Relaxed structures: Ta2MnSe4

In Ta2MnSe4, one Mn atom in 4 was replaced by Fe, Mo or W. All runs used one cell of 28 atoms, in which the atoms and the lattice relaxed.

Ta2MnSe4 (P-1), spin-polarized, relaxed in PBEsol:
{"group": "P-1", "cell": {"a": 3.422, "b": 6.267, "c": 7.107, "alpha": 114.76, "beta": 103.77, "gamma": 90.06}, "sites": [["Mn", "1a", 0, 0, 0], ["Se", "2i", 0.1029, 0.447, 0.2016], ["Se", "2i", 0.3605, 0.0286, 0.7212], ["Ta", "2i", 0.2533, 0.3143, 0.5078]]}

Ta2MnSe4 (P-1), spin-polarized, relaxed in r2SCAN:
{"group": "P-1", "cell": {"a": 3.486, "b": 6.314, "c": 7.327, "alpha": 65.57, "beta": 76.28, "gamma": 90.0}, "sites": [["Mn", "1a", 0, 0, 0], ["Se", "2i", 0.106, 0.4536, 0.7895], ["Se", "2i", 0.3574, 0.0205, 0.2854], ["Ta", "2i", 0.2535, 0.3174, 0.4932]]}

Fe substituting for Mn in Ta2MnSe4 (P-1), 1 in 4, spin-polarized, relaxed in PBEsol:
{"group": "P-1", "cell": {"a": 7.142, "b": 8.551, "c": 8.679, "alpha": 91.64, "beta": 92.83, "gamma": 91.08}, "sites": [["Fe", "1a", 0, 0, 0], ["Mn", "1h", 0.5, 0.5, 0.5], ["Mn", "2i", 0.2485, 0.2487, 0.2484], ["Se", "2i", 0.0015, 0.6965, 0.9721], ["Se", "2i", 0.0096, 0.7631, 0.5632], ["Se", "2i", 0.2407, 0.486, 0.6873], ["Se", "2i", 0.2494, 0.5566, 0.2779], ["Se", "2i", 0.2498, 0.9451, 0.2195], ["Se", "2i", 0.2541, 0.0128, 0.8158], ["Se", "2i", 0.4902, 0.7371, 0.9371], ["Se", "2i", 0.4985, 0.8062, 0.5285], ["Ta", "2i", 0.0443, 0.2383, 0.731], ["Ta", "2i", 0.2052, 0.0112, 0.5193], ["Ta", "2i", 0.2949, 0.4887, 0.9813], ["Ta", "2i", 0.4533, 0.2584, 0.7687]]}

Fe substituting for Mn in Ta2MnSe4 (P-1), 1 in 4, spin-polarized, relaxed in r2SCAN:
{"group": "P-1", "cell": {"a": 7.21, "b": 8.801, "c": 8.889, "alpha": 92.75, "beta": 92.26, "gamma": 90.89}, "sites": [["Fe", "1a", 0, 0, 0], ["Mn", "1h", 0.5, 0.5, 0.5], ["Mn", "2i", 0.2487, 0.2491, 0.2488], ["Se", "2i", 0.0021, 0.3065, 0.0237], ["Se", "2i", 0.0111, 0.7675, 0.5578], ["Se", "2i", 0.2387, 0.4811, 0.6922], ["Se", "2i", 0.2469, 0.9431, 0.2243], ["Se", "2i", 0.2531, 0.559, 0.2732], ["Se", "2i", 0.2561, 0.0174, 0.8104], ["Se", "2i", 0.4883, 0.7325, 0.9413], ["Se", "2i", 0.4978, 0.1912, 0.477], ["Ta", "2i", 0.046, 0.2364, 0.7311], ["Ta", "2i", 0.2022, 0.0122, 0.5196], ["Ta", "2i", 0.2976, 0.4872, 0.9806], ["Ta", "2i", 0.4511, 0.2604, 0.7701]]}

Mo substituting for Mn in Ta2MnSe4 (P-1), 1 in 4, spin-polarized, relaxed in PBEsol:
{"group": "P-1", "cell": {"a": 7.141, "b": 8.542, "c": 8.703, "alpha": 92.17, "beta": 93.26, "gamma": 91.14}, "sites": [["Mn", "1h", 0.5, 0.5, 0.5], ["Mn", "2i", 0.2305, 0.2325, 0.2306], ["Mo", "1a", 0, 0, 0], ["Se", "2i", 0.0056, 0.6947, 0.9787], ["Se", "2i", 0.0097, 0.765, 0.568], ["Se", "2i", 0.242, 0.4891, 0.688], ["Se", "2i", 0.2481, 0.5497, 0.2798], ["Se", "2i", 0.249, 0.9385, 0.2187], ["Se", "2i", 0.2561, 0.0176, 0.8127], ["Se", "2i", 0.4919, 0.7395, 0.9384], ["Se", "2i", 0.4996, 0.8061, 0.5299], ["Ta", "2i", 0.0447, 0.2411, 0.7246], ["Ta", "2i", 0.2055, 0.0114, 0.5182], ["Ta", "2i", 0.2995, 0.4909, 0.9827], ["Ta", "2i", 0.4558, 0.2632, 0.768]]}

Mo substituting for Mn in Ta2MnSe4 (P-1), 1 in 4, spin-polarized, relaxed in r2SCAN (doubtful):
{"group": "P-1", "cell": {"a": 7.233, "b": 8.785, "c": 8.888, "alpha": 92.0, "beta": 92.01, "gamma": 90.62}, "sites": [["Mn", "1h", 0.5, 0.5, 0.5], ["Mn", "2i", 0.2477, 0.25, 0.2514], ["Mo", "1a", 0, 0, 0], ["Se", "2i", 0.0023, 0.3044, 0.024], ["Se", "2i", 0.0133, 0.7668, 0.5567], ["Se", "2i", 0.2387, 0.4812, 0.694], ["Se", "2i", 0.2444, 0.9443, 0.222], ["Se", "2i", 0.253, 0.5587, 0.2731], ["Se", "2i", 0.2623, 0.0152, 0.8104], ["Se", "2i", 0.4881, 0.7344, 0.939], ["Se", "2i", 0.4977, 0.1909, 0.4794], ["Ta", "2i", 0.0491, 0.2357, 0.7299], ["Ta", "2i", 0.2013, 0.013, 0.5226], ["Ta", "2i", 0.3031, 0.4897, 0.9812], ["Ta", "2i", 0.4519, 0.2612, 0.7742]]}

W substituting for Mn in Ta2MnSe4 (P-1), 1 in 4, spin-polarized, relaxed in PBEsol:
{"group": "P-1", "cell": {"a": 7.142, "b": 8.536, "c": 8.702, "alpha": 92.22, "beta": 93.28, "gamma": 91.23}, "sites": [["Mn", "1h", 0.5, 0.5, 0.5], ["Mn", "2i", 0.2276, 0.231, 0.2283], ["Se", "2i", 0.0064, 0.6951, 0.9788], ["Se", "2i", 0.0094, 0.7647, 0.5684], ["Se", "2i", 0.2422, 0.4895, 0.688], ["Se", "2i", 0.2479, 0.5493, 0.2798], ["Se", "2i", 0.249, 0.9386, 0.2179], ["Se", "2i", 0.2557, 0.017, 0.8131], ["Se", "2i", 0.4928, 0.7397, 0.938], ["Se", "2i", 0.4994, 0.8063, 0.5293], ["Ta", "2i", 0.0451, 0.2411, 0.7239], ["Ta", "2i", 0.2049, 0.0113, 0.5178], ["Ta", "2i", 0.3003, 0.491, 0.9827], ["Ta", "2i", 0.4556, 0.2637, 0.7684], ["W", "1a", 0, 0, 0]]}

W substituting for Mn in Ta2MnSe4 (P-1), 1 in 4, spin-polarized, relaxed in r2SCAN:
{"group": "P-1", "cell": {"a": 7.236, "b": 8.775, "c": 8.869, "alpha": 91.71, "beta": 91.87, "gamma": 90.67}, "sites": [["Mn", "1h", 0.5, 0.5, 0.5], ["Mn", "2i", 0.2474, 0.2508, 0.2513], ["Se", "2i", 0.0017, 0.3024, 0.0243], ["Se", "2i", 0.013, 0.7664, 0.5568], ["Se", "2i", 0.2389, 0.4809, 0.6944], ["Se", "2i", 0.2434, 0.9451, 0.2197], ["Se", "2i", 0.2529, 0.5586, 0.2735], ["Se", "2i", 0.2608, 0.0145, 0.8116], ["Se", "2i", 0.4877, 0.735, 0.9376], ["Se", "2i", 0.4979, 0.1907, 0.4807], ["Ta", "2i", 0.0488, 0.2351, 0.73], ["Ta", "2i", 0.2005, 0.0124, 0.5224], ["Ta", "2i", 0.3041, 0.4896, 0.9815], ["Ta", "2i", 0.4518, 0.2611, 0.776], ["W", "1a", 0, 0, 0]]}
